Relaxed structures from a DFT study of ZnO (P63mc) with In on 2.78% of the Zn sites (1.2×10²¹ cm⁻³); periodic array of neutral dopants, at the undoped r2SCAN lattice

They can include metastable forms, forms that only their symmetry keeps from distorting, and reference structures, such as a clean host or a free molecule. Many lattices were held, and may come from another functional.

A doped cell (1 In, 36 O and 35 Zn atoms), relaxed in r2SCAN on the undoped crystal's lattice:
72
Lattice="9.7064 0 0 4.8532 8.406 0 0 0 10.4233" pbc="T T T"
Zn 6.438 1.907 0.011
Zn 9.741 1.907 0.012
Zn 4.869 4.62 0.013
Zn 11.307 4.621 0.009
Zn 6.521 7.483 0.008
Zn 9.655 7.483 0.012
O 3.235 1.868 1.962
O 6.476 1.863 1.979
O 9.701 1.863 1.981
O 4.851 4.676 1.981
O 8.088 4.671 1.969
O 11.326 4.676 1.978
O 6.463 7.471 1.977
O 9.711 7.471 1.981
O 12.94 7.472 2.06
Zn 1.624 0.937 2.603
Zn 4.847 0.939 2.603
Zn 3.234 3.729 2.603
Zn 6.476 3.738 2.604
Zn 9.702 3.739 2.602
Zn 8.086 6.535 2.603
Zn 8.088 0.975 2.669
Zn 4.888 6.517 2.666
Zn 11.286 6.516 2.666
O 1.622 0.936 4.574
O 4.849 0.937 4.574
O 8.09 0.932 4.627
O 3.235 3.731 4.575
O 6.474 3.736 4.574
O 9.705 3.738 4.573
O 4.852 6.538 4.625
O 8.088 6.536 4.574
O 11.326 6.539 4.625
Zn 3.236 1.868 5.212
Zn 6.455 1.874 5.205
Zn 9.723 1.876 5.203
Zn 4.853 4.652 5.202
Zn 8.089 4.67 5.202
Zn 11.326 4.653 5.204
Zn 6.485 7.482 5.204
Zn 9.692 7.482 5.203
Zn 12.942 7.471 5.248
O 3.236 1.867 7.189
O 6.457 1.874 7.18
O 9.723 1.876 7.178
O 4.852 4.652 7.178
O 8.088 4.67 7.177
O 11.326 4.654 7.18
O 6.483 7.481 7.179
O 9.693 7.482 7.178
O 12.943 7.472 7.252
Zn 8.091 0.976 7.747
Zn 4.89 6.515 7.748
Zn 11.287 6.518 7.747
Zn 1.622 0.937 7.811
Zn 4.85 0.936 7.813
Zn 3.236 3.73 7.811
Zn 6.476 3.738 7.803
Zn 9.702 3.739 7.803
Zn 8.089 6.533 7.802
O 1.613 0.932 9.793
O 4.859 0.931 9.795
O 8.09 1.024 9.757
O 3.235 3.742 9.794
O 6.48 3.742 9.78
O 9.697 3.741 9.779
O 4.93 6.492 9.758
O 8.089 6.528 9.778
O 11.246 6.494 9.757
Zn 3.236 1.868 10.411
Zn 8.089 4.671 10.419
In 12.942 7.472 10.405
